Relaxed structures from a DFT study of Mg on Ti's site in TiO2 (I41/amd)

They can include metastable forms and reference structures, such as a clean host or a free molecule. Learned potentials proposed many of the starting structures, and made any amorphous part.

A periodic cell (MgO48Ti23), relaxed in HSE06:
72
Lattice="0 0 9.58 -7.5551 7.5551 0 -9.4438 -1.8888 4.79" pbc="T T T"
Ti -3.743 2.823 1.232
Ti -7.547 6.371 1.408
O -5.689 2.817 1.642
O -9.441 6.59 1.67
O -7.576 2.86 3.169
O -3.814 2.856 3.214
O -11.36 6.639 3.196
O -7.55 6.58 3.256
Ti -5.687 -0.962 3.612
Ti -5.641 2.798 3.609
Ti -9.466 2.923 3.627
Ti -9.502 6.667 3.633
O -5.708 0.93 4.021
O -9.458 1.005 3.98
O -1.941 0.974 4.005
O -13.244 4.717 4.031
O -9.473 4.787 3.99
O -5.663 4.698 4.055
O -9.302 -1.374 5.273
O -9.435 2.971 5.538
O -5.68 -0.979 5.577
O -13.181 2.83 5.59
O -5.703 2.81 5.606
O -9.44 6.655 5.581
Ti -5.738 0.918 6.01
Ti -1.985 0.981 5.97
Mg -9.468 1.079 6.011
Ti -13.196 4.703 6.013
Ti -9.44 4.748 5.996
Ti -5.661 4.687 6.017
O -7.54 0.813 6.433
O -3.808 0.916 6.402
O -11.321 4.747 6.442
O -7.544 4.724 6.43
O -11.393 0.891 6.454
O -15.088 4.582 6.478
O -1.918 1.043 7.922
O -5.662 0.928 7.982
O -13.197 4.725 8.006
O -9.403 4.79 8.004
O -5.694 4.752 8.016
O -9.454 0.915 8.084
Ti -7.618 0.808 8.327
Ti -11.294 0.972 8.365
Ti -3.818 0.958 8.386
Ti -7.544 4.458 8.365
Ti -15.04 4.66 8.429
Ti -11.292 4.739 8.414
O -7.555 2.748 8.735
O -7.535 -0.999 8.798
O -3.81 2.841 8.818
O -11.313 2.859 8.803
O -11.302 6.625 8.816
O -7.671 6.997 9.075
O -7.565 4.657 10.301
O -7.518 0.915 10.37
O -3.789 0.937 10.371
O -11.392 0.971 10.376
O -15.1 4.699 10.398
O -11.327 4.729 10.374
Ti -7.506 -0.987 10.781
Ti -7.555 2.712 10.844
Ti -11.326 2.825 10.788
Ti -11.324 6.621 10.783
O -9.449 -0.872 11.11
O -5.649 -0.976 11.191
O -13.24 2.823 11.231
O -9.455 2.822 11.184
O -7.556 -0.937 12.704
O -11.344 2.87 12.766
Ti -9.483 -0.662 12.96
Ti -13.217 2.823 13.197

A periodic cell (MgO48Ti23, charge +1, net moment 1 μB), relaxed in DD-RSH-CAM:
72
Lattice="0 0 9.58 -7.5551 7.5551 0 -9.4438 -1.8888 4.79" pbc="T T T"
Ti -3.738 2.832 1.257
Ti -7.534 6.281 1.294
O -9.384 6.709 1.607
O -5.681 2.779 1.67
O -7.59 2.794 3.186
O -3.827 2.813 3.24
O -7.536 6.595 3.191
O -11.321 6.655 3.155
Ti -5.636 -0.952 3.615
Ti -5.656 2.795 3.624
Ti -9.45 3.128 3.552
Ti -9.446 6.744 3.569
O -9.437 4.86 3.895
O -1.92 0.986 4.027
O -13.182 4.718 4.038
O -5.69 4.691 4.04
O -5.726 0.913 4.053
O -9.456 0.163 4.713
O -9.441 3.001 5.411
O -9.503 6.625 5.535
O -5.682 -0.959 5.572
O -13.262 2.829 5.584
O -5.689 2.814 5.6
Ti -5.74 0.926 6.037
Ti -2.01 0.959 5.984
Ti -13.216 4.717 5.986
Ti -5.631 4.677 6.001
Ti -9.472 4.786 6.015
Mg -9.46 1.354 6.325
O -3.805 0.95 6.424
O -15.135 4.74 6.409
O -11.338 4.736 6.426
O -7.527 0.937 6.531
O -11.396 1.002 6.538
O -7.543 4.75 6.468
O -1.864 0.874 7.905
O -9.442 4.696 7.944
O -5.628 0.923 8.021
O -13.222 4.691 7.957
O -5.669 4.7 7.998
O -9.449 0.966 8.222
Ti -7.602 0.88 8.409
Ti -11.339 0.98 8.431
Ti -3.823 0.954 8.414
Ti -7.525 4.59 8.365
Ti -15.085 4.681 8.402
Ti -11.345 4.726 8.412
O -7.506 -0.991 8.81
O -7.522 2.8 8.833
O -3.717 2.831 8.837
O -11.368 2.85 8.85
O -11.317 6.604 8.82
O -7.545 6.595 8.968
O -15.033 4.673 10.348
O -11.361 0.946 10.429
O -7.548 0.872 10.415
O -3.764 0.947 10.362
O -7.559 4.598 10.439
O -11.301 4.736 10.371
Ti -7.448 -1.024 10.745
Ti -7.532 2.669 10.85
Ti -11.324 2.824 10.801
Ti -11.306 6.619 10.766
O -9.424 -1.131 11.068
O -5.625 -0.959 11.199
O -13.224 2.817 11.242
O -9.454 2.828 11.19
O -7.543 -1.043 12.701
O -11.323 2.852 12.771
Ti -9.438 -1.241 12.856
O -9.439 0.834 13.193
Ti -13.206 2.809 13.208

A periodic cell (MgO48Ti23, charge +1, net moment 1 μB), relaxed in DD-RSH-CAM:
72
Lattice="0 0 9.58 -7.5551 7.5551 0 -9.4438 -1.8888 4.79" pbc="T T T"
Ti -3.703 2.853 1.248
Ti -7.529 6.54 1.229
O -5.641 2.823 1.634
O -9.455 6.584 1.675
O -7.579 2.907 3.118
O -3.814 2.849 3.229
O -11.33 6.636 3.207
O -7.555 6.635 3.16
Ti -9.451 3.139 3.275
Ti -5.682 -0.923 3.625
O -9.451 1.067 3.63
Ti -5.624 2.822 3.623
Ti -9.472 6.747 3.571
O -5.728 0.946 4.047
O -1.919 0.978 4.046
O -13.257 4.728 4.036
O -5.679 4.728 4.03
O -9.453 4.744 4.179
O -9.428 1.739 4.724
O -9.442 -1.116 5.413
O -5.631 -0.943 5.585
O -13.207 2.847 5.571
O -5.68 2.828 5.572
O -9.436 6.734 5.647
Ti -13.225 4.726 5.988
Ti -5.695 4.712 5.979
Ti -5.706 0.943 6.05
Ti -1.91 1.111 6.059
Ti -9.465 5.052 6.084
Mg -9.427 0.541 6.314
O -7.616 4.623 6.396
O -15.104 4.706 6.429
O -11.305 4.709 6.409
O -7.493 0.888 6.531
O -11.361 0.954 6.523
O -3.762 0.996 6.46
O -5.681 4.681 7.944
O -5.618 0.96 8.03
O -1.852 0.99 7.98
O -9.461 4.734 7.984
O -13.22 4.752 7.956
O -9.44 0.918 8.217
Ti -7.548 0.906 8.425
Ti -11.286 1.013 8.405
Ti -3.786 0.983 8.412
Ti -7.557 4.587 8.366
Ti -15.098 4.716 8.412
Ti -11.356 4.767 8.401
O -7.57 6.473 8.691
O -7.518 -0.962 8.85
O -7.524 2.79 8.817
O -11.378 2.881 8.809
O -3.719 2.866 8.841
O -11.303 6.644 8.828
O -7.495 4.704 10.326
O -11.412 4.771 10.346
O -7.53 0.939 10.427
O -11.343 1.015 10.412
O -3.755 0.962 10.388
O -15.146 4.703 10.374
Ti -11.44 2.914 10.744
Ti -7.564 -0.939 10.8
Ti -7.435 2.812 10.776
Ti -11.366 6.656 10.793
O -9.463 3.02 11.069
O -9.433 -0.941 11.188
O -5.663 -0.928 11.243
O -13.259 2.85 11.198
O -11.343 2.933 12.702
O -7.569 -0.969 12.77
Ti -9.438 -1.243 13.134
Ti -13.252 2.842 13.191

A periodic cell (MgO48Ti23, charge +1, atomic moments summing to 0.9 μB), relaxed in r2SCAN:
72
Lattice="0 0 9.58 -7.5551 7.5551 0 -9.4438 -1.8888 4.79" pbc="T T T"
Ti -3.856 2.848 1.171
Ti -7.537 6.684 1.16
O -9.434 6.624 1.578
O -5.697 2.882 1.656
O -7.625 2.869 3.193
O -7.526 6.644 3.169
O -11.307 6.675 3.188
O -3.904 2.805 3.312
Ti -5.63 -0.956 3.598
Ti -9.515 2.849 3.581
Ti -5.824 2.824 3.619
Ti -9.411 6.619 3.573
O -9.48 0.954 3.767
O -9.435 4.768 3.941
O -5.681 0.934 3.99
O -1.749 0.998 3.952
O -13.183 4.727 4.014
O -5.703 4.696 4.029
O -9.456 -0.955 5.503
O -9.543 2.89 5.498
O -9.425 6.637 5.534
O -5.752 -0.912 5.612
O -13.256 2.838 5.573
O -5.853 2.767 5.627
Mg -9.803 0.964 5.699
Ti -5.403 0.929 5.93
Ti -1.731 0.941 5.92
Ti -9.458 4.698 5.937
Ti -13.227 4.72 5.995
Ti -5.696 4.675 6.007
O -3.68 0.972 6.299
O -15.106 4.734 6.4
O -7.579 4.737 6.392
O -11.346 4.802 6.382
O -11.5 0.943 6.519
O -8.184 0.967 6.864
O -9.079 0.918 7.876
O -5.587 0.939 7.869
O -1.856 0.906 7.93
O -13.22 4.657 7.976
O -9.451 4.667 7.958
O -5.675 4.697 7.979
Ti -11.599 0.947 8.386
Ti -3.657 0.924 8.409
Ti -15.109 4.685 8.384
Ti -11.324 4.709 8.36
Ti -7.587 4.753 8.37
Ti -7.235 0.932 8.71
O -7.547 6.586 8.746
O -7.458 -0.957 8.843
O -11.286 2.805 8.751
O -7.511 2.807 8.841
O -3.75 2.831 8.799
O -11.31 6.608 8.768
O -3.829 0.933 10.335
O -11.359 4.711 10.341
O -11.319 0.948 10.376
O -15.104 4.677 10.389
O -7.567 4.751 10.367
O -7.41 0.932 10.531
Ti -7.488 -1.054 10.832
Ti -11.349 2.814 10.75
Ti -7.607 2.939 10.796
Ti -11.294 6.578 10.77
O -9.373 -0.945 11.14
O -9.466 2.857 11.126
O -5.622 -1.005 11.208
O -13.255 2.765 11.161
O -11.371 2.874 12.725
O -7.519 -1.006 12.784
Ti -9.391 -0.906 13.174
Ti -13.244 2.844 13.158
